Relaxed structures: Bi2TeI

Biaxial strain was applied to Bi2TeI in the (0001) plane. Positive strain is tensile. Indices refer to the conventional cell of the ordered crystal (R-3m). The atoms and the rest of the lattice relaxed, so that the only stress is the imposed one.

Bi2TeI (R-3m), relaxed in rev-vdW-DF2 (VASP):
{"group": "R-3m", "cell": {"a": 4.42, "c": 53.704}, "sites": [["Bi", "6c", 0, 0, 0.3177], ["Bi", "6c", 0, 0, 0.4418], ["I", "6c", 0, 0, 0.0696], ["Te", "6c", 0, 0, 0.1931]]}

Bi2TeI (R-3m), -0.8% biaxial strain in the (0001) plane, relaxed in r2SCAN+D3(BJ) (VASP):
{"group": "R-3m", "cell": {"a": 4.346, "c": 55.829}, "sites": [["Bi", "6c", 0, 0, 0.3182], ["Bi", "6c", 0, 0, 0.4414], ["I", "6c", 0, 0, 0.0705], ["Te", "6c", 0, 0, 0.1946]]}

Bi2TeI (R-3m), -0.8% biaxial strain in the (0001) plane, relaxed in rev-vdW-DF2 (VASP):
{"group": "R-3m", "cell": {"a": 4.384, "c": 54.317}, "sites": [["Bi", "6c", 0, 0, 0.3177], ["Bi", "6c", 0, 0, 0.4418], ["I", "6c", 0, 0, 0.0697], ["Te", "6c", 0, 0, 0.1932]]}

Bi2TeI (R-3m), -0.8% biaxial strain in the (0001) plane, relaxed in LDA (CP2K):
{"group": "R-3m", "cell": {"a": 4.33, "c": 52.537}, "sites": [["Bi", "6c", 0, 0, 0.3176], ["Bi", "6c", 0, 0, 0.4416], ["I", "6c", 0, 0, 0.0688], ["Te", "6c", 0, 0, 0.1927]]}

Bi2TeI (R-3m), -1.6% biaxial strain in the (0001) plane, relaxed in r2SCAN+D3(BJ) (VASP):
{"group": "R-3m", "cell": {"a": 4.311, "c": 56.378}, "sites": [["Bi", "6c", 0, 0, 0.3183], ["Bi", "6c", 0, 0, 0.4414], ["I", "6c", 0, 0, 0.0706], ["Te", "6c", 0, 0, 0.1946]]}

Bi2TeI (R-3m), -1.6% biaxial strain in the (0001) plane, relaxed in rev-vdW-DF2 (VASP):
{"group": "R-3m", "cell": {"a": 4.349, "c": 54.892}, "sites": [["Bi", "6c", 0, 0, 0.3177], ["Bi", "6c", 0, 0, 0.4418], ["I", "6c", 0, 0, 0.0698], ["Te", "6c", 0, 0, 0.1932]]}

Bi2TeI (R-3m), -1.6% biaxial strain in the (0001) plane, relaxed in LDA (CP2K):
{"group": "R-3m", "cell": {"a": 4.295, "c": 53.098}, "sites": [["Bi", "6c", 0, 0, 0.3177], ["Bi", "6c", 0, 0, 0.4415], ["I", "6c", 0, 0, 0.0689], ["Te", "6c", 0, 0, 0.1928]]}

Bi2TeI (R-3m), -2.4% biaxial strain in the (0001) plane, relaxed in r2SCAN+D3(BJ) (VASP):
{"group": "R-3m", "cell": {"a": 4.276, "c": 56.92}, "sites": [["Bi", "6c", 0, 0, 0.3183], ["Bi", "6c", 0, 0, 0.4415], ["I", "6c", 0, 0, 0.0707], ["Te", "6c", 0, 0, 0.1945]]}

Bi2TeI (R-3m), -2.4% biaxial strain in the (0001) plane, relaxed in rev-vdW-DF2 (VASP):
{"group": "R-3m", "cell": {"a": 4.314, "c": 55.468}, "sites": [["Bi", "6c", 0, 0, 0.3177], ["Bi", "6c", 0, 0, 0.4417], ["I", "6c", 0, 0, 0.0699], ["Te", "6c", 0, 0, 0.1933]]}

Bi2TeI (R-3m), -2.4% biaxial strain in the (0001) plane, relaxed in LDA (CP2K):
{"group": "R-3m", "cell": {"a": 4.26, "c": 53.667}, "sites": [["Bi", "6c", 0, 0, 0.3177], ["Bi", "6c", 0, 0, 0.4415], ["I", "6c", 0, 0, 0.069], ["Te", "6c", 0, 0, 0.1929]]}

Bi2TeI (R-3m), -2.4% biaxial strain in the (0001) plane, other dimensions held, relaxed in r2SCAN+D3(BJ) (VASP):
{"group": "R-3m", "cell": {"a": 4.276, "c": 55.273}, "sites": [["Bi", "6c", 0, 0, 0.3179], ["Bi", "6c", 0, 0, 0.4415], ["I", "6c", 0, 0, 0.0698], ["Te", "6c", 0, 0, 0.1938]]}

Bi2TeI (R-3m), -2.4% biaxial strain in the (0001) plane, other dimensions held, relaxed in rev-vdW-DF2 (VASP):
{"group": "R-3m", "cell": {"a": 4.314, "c": 53.709}, "sites": [["Bi", "6c", 0, 0, 0.3173], ["Bi", "6c", 0, 0, 0.4418], ["I", "6c", 0, 0, 0.0689], ["Te", "6c", 0, 0, 0.1924]]}

Bi2TeI (R-3m), -2.4% biaxial strain in the (0001) plane, other dimensions held, relaxed in LDA (CP2K):
{"group": "R-3m", "cell": {"a": 4.26, "c": 52.013}, "sites": [["Bi", "6c", 0, 0, 0.3173], ["Bi", "6c", 0, 0, 0.4415], ["I", "6c", 0, 0, 0.0681], ["Te", "6c", 0, 0, 0.192]]}
